Mn3RuSn8 (P422)

Mn3RuSn8 was derived from MnSn2 (I4/mcm) by replacing 25% of the Mn by Ru in an ordered pattern.

We optimised the atoms and lattice with plane-wave r2SCAN in our DFT code, keeping the symmetry. We then ran mBEEF (VASP) on the result. For comparison we relaxed it with PBEsol (our DFT code) and the machine-learned potential MACE-MPA-0.

Computing times, on virtual CPUs of a shared AMD EPYC server
Method | k-points | One run
r2SCAN (our DFT code) | 7×5×5 | 3.6 min on 1 CPU
PBEsol (our DFT code) | 7×5×5 | 2 min on 1 CPU
mBEEF (VASP) | 7×5×5 | not given
MS2 (VASP) | 7×5×5 | not given
MACE-MPA-0 | n/a | under 1 s on 1 CPU
PBEsol+DMFT (w2dynamics) | 6×6×6 | not given
One run is the wall time to compute the 12-atom cell from scratch, at fixed geometry with those k-points, plus any analysis of its bands, orbitals and charges, which differs between methods. DMFT's k-points and times are for primitive cells, which can have fewer atoms, and one run covers its bands and all the iterations of its loop.

r2SCAN tends to overstate a metal's moments. The formation energy's elemental references include antiferromagnetic fcc Mn. mBEEF is a meta-GGA that was fitted to molecules, solids and adsorption together. The density of states is a broadened average over interpolated bands, and can be 20% or more from the value at the Fermi level itself. Bulk Mn3RuSn8 was computed with parallel spins. At its relaxed geometry under PBEsol, the lower of two antiparallel starts ends within 15 meV per magnetic atom, so the true order is left open. That test may not hold for r2SCAN, which finds much larger moments.

Tetragonal, P422 (No. 89), with a = 6.684 Å, c = 5.508 Å
Ru 1a (0, 0, 0)
Mn 1d (1/2, 1/2, 1/2), 1b (0, 0, 1/2), 1c (1/2, 1/2, 0)
Sn 8p (0.159, 0.336, 0.239)

At 0 K, r2SCAN finds no imaginary vibration at the zone centre. Its r2SCAN energy of mixing from MnSn2 and RuSn2 in the I4/mcm structure is −37 meV/atom.

Property | Method and value
Formation energy (eV/atom) | r2SCAN gives −0.036, PBEsol gives −0.094, MACE-MPA-0 gives −0.072
Spin moment per atom (μB) | r2SCAN gives 0.81, PBEsol gives 0.57, mBEEF gives 0.83
Volume per atom (Å³) | r2SCAN gives 20.51, PBEsol gives 18.96, MACE-MPA-0 gives 20.34
Bulk modulus (GPa) | PBEsol gives 98, MACE-MPA-0 gives 66
Density of states within 0.4 eV of E_F (states/eV per atom) | r2SCAN gives 0.48, PBEsol gives 0.55, mBEEF gives 0.52
Shear modulus (GPa) | PBEsol gives 67, MACE-MPA-0 gives 40

It has no band gap in r2SCAN. Dynamical mean-field theory (PBEsol+DMFT in w2dynamics; U = 6 eV and J = 0.76 eV on Mn d; U = 4.7 eV and J = 0.62 eV on Ru d) describes the paramagnet at 600 K. Such results depend on U and J. The paramagnet is a bad metal, in which d electrons of Mn scatter too strongly to form quasiparticles, so it has no mass enhancement. It has unscreened d moments of up to 3.2 μB.